Crystal record: Sr2H3F (Pn-3m)

This crystal was derived from SrF2 (Fm-3m) by replacing 75% of the F by H in an ordered pattern.

The geometry is from r2SCAN (VASP, 520 eV cutoff) under symmetry constraints. Single-point runs followed with the hybrid HSE06 (Quantum ESPRESSO). Values from PBEsol (VASP) follow a separate relaxation.

Computing times, on virtual CPUs of a shared Intel Xeon server
Method | k-points | One run
r2SCAN (VASP) | 4×4×4 | not given
PBEsol (VASP) | 4×4×4 | not given
DSH (VASP) | 3×3×3 | not given
HSE06 (Quantum ESPRESSO) | 3×3×3 | 3.6 min on 12 CPUs
One run is the wall time to compute the 12-atom cell from scratch, at fixed geometry with those k-points, plus any analysis of its bands, orbitals and charges, which differs between methods. One run of DSH (VASP) leaves out the run for its permittivity.

The thermal expansion is from quasi-harmonic theory to first order, for the perfect crystal. Against 74 measured crystals, r2SCAN's mean coefficient was typically 10% off, and one time in ten 30% or more. PBEsol's was no worse, at 9% and 21%. The phonons were computed in supercells, with k-meshes of their own.

The crystal is cubic (Pn-3m). Its primitive cell in extended XYZ format, in Å:
12
Lattice="5.8296 0 0 0 -5.8296 0 0 0 -5.8296" pbc="T T T"
H 1.457 -4.372 -4.372
H 4.372 -4.372 -1.457
H 4.372 -1.457 -4.372
H 4.372 -1.457 -1.457
H 1.457 -1.457 -4.372
H 1.457 -4.372 -1.457
F 1.457 -1.457 -1.457
F 4.372 -4.372 -4.372
Sr 0 0 0
Sr 0 -2.915 -2.915
Sr 2.915 0 -2.915
Sr 2.915 -2.915 0

Property | r2SCAN | HSE06 | PBEsol
Band gap (eV) | 2.39 | 3.04 | 1.73
Formation energy (eV/atom) | −1.542 | n/a | −1.406
Volume per atom (Å³) | 16.51 | n/a | 16.07
Mean linear thermal expansion coefficient at 300 K (10⁻⁶/K) | 14.6 | n/a | 14.8

In r2SCAN the gap is direct in this ordered cell; the valence edge is mainly H s; the conduction edge is mainly Sr d. The hybrid DSH in the program VASP disagrees on the band gap, giving 4.28 eV.

At 0 K, r2SCAN finds no imaginary vibration at the zone centre.